Computed properties of CdIn2SiAs3P (Cm)

CdIn2SiAs3P was derived from CdIn2SiAs4 (I-42m) by replacing 25% of the As by P in an ordered pattern.

How was it computed?
Structure relaxed by HSE06 in our DFT code. Relaxed separately: r2SCAN (our DFT code) and the machine-learned potential PET-OMAD-S.

Computing times, on virtual CPUs of a shared AMD EPYC server
Method | k-points | One run
HSE06 (our DFT code) | 4×4×4 | 3.2 min on 2 CPUs
r2SCAN (our DFT code) | 6×6×6 | 2.8 min on 2 CPUs
mBEEF (VASP) | 6×6×6 | not given
r2SCAN+rVV10 (our DFT code) | 6×6×6 | 2.8 min on 1 CPU
DD-RSH-CAM (our DFT code) | 3×3×3 | 2.7 min on 1 CPU
PET-OMAD-S | n/a | under 1 s on 1 CPU
One run is the wall time to compute the 8-atom cell from scratch, at fixed geometry with those k-points, plus any analysis of its bands, orbitals and charges, which differs between methods. One run of DD-RSH-CAM (our DFT code) leaves out the run for its permittivity. Semilocal runs correct the energies, forces and stresses of HSE06 (our DFT code) for a coarse k-mesh, and a single run's time leaves them out.

The formation energy's elemental references include orthorhombic P.

Where are the atoms?
The crystal is monoclinic (Cm). Its primitive cell in extended XYZ format, in Å:
8
Lattice="-2.9628 2.9628 5.722 2.9909 -2.9909 5.751 2.9685 2.9966 -5.7365" pbc="T T T"
Si 0.049 -0.049 5.713
P 1.358 -1.358 4.405
As 1.629 1.602 1.334
As -1.345 1.345 4.398
As 1.394 1.34 7.071
Cd 2.942 -2.942 5.721
In 2.959 -0.036 2.903
In 0.042 3.001 2.889

What is known of its stability?
At 0 K, HSE06 finds no imaginary vibration at the zone centre. Its HSE06 energy of mixing from CdIn2SiAs4 and CdIn2SiP4 in the I-42m structure is +3 meV/atom.

What does the calculation predict?
Property | HSE06 | r2SCAN | PET-OMAD-S
Band gap (eV) | 1.16 | 0.85 | n/a
Formation energy (eV/atom) | −0.283 | −0.301 | −0.157
Volume per atom (Å³) | 25.47 | 25.46 | 25.20
Bulk modulus (GPa) | n/a | n/a | 62
Harmonic-mean electron mass (m_e) | n/a | 0.063 | n/a
Harmonic-mean hole mass (m_e) | n/a | 0.16 | n/a

In HSE06 the gap is direct. OptB88-vdW in the program VASP disagrees on the band gap, giving 0.28 eV. PBEsol in our DFT code disagrees on the band gap, giving 0.41 eV.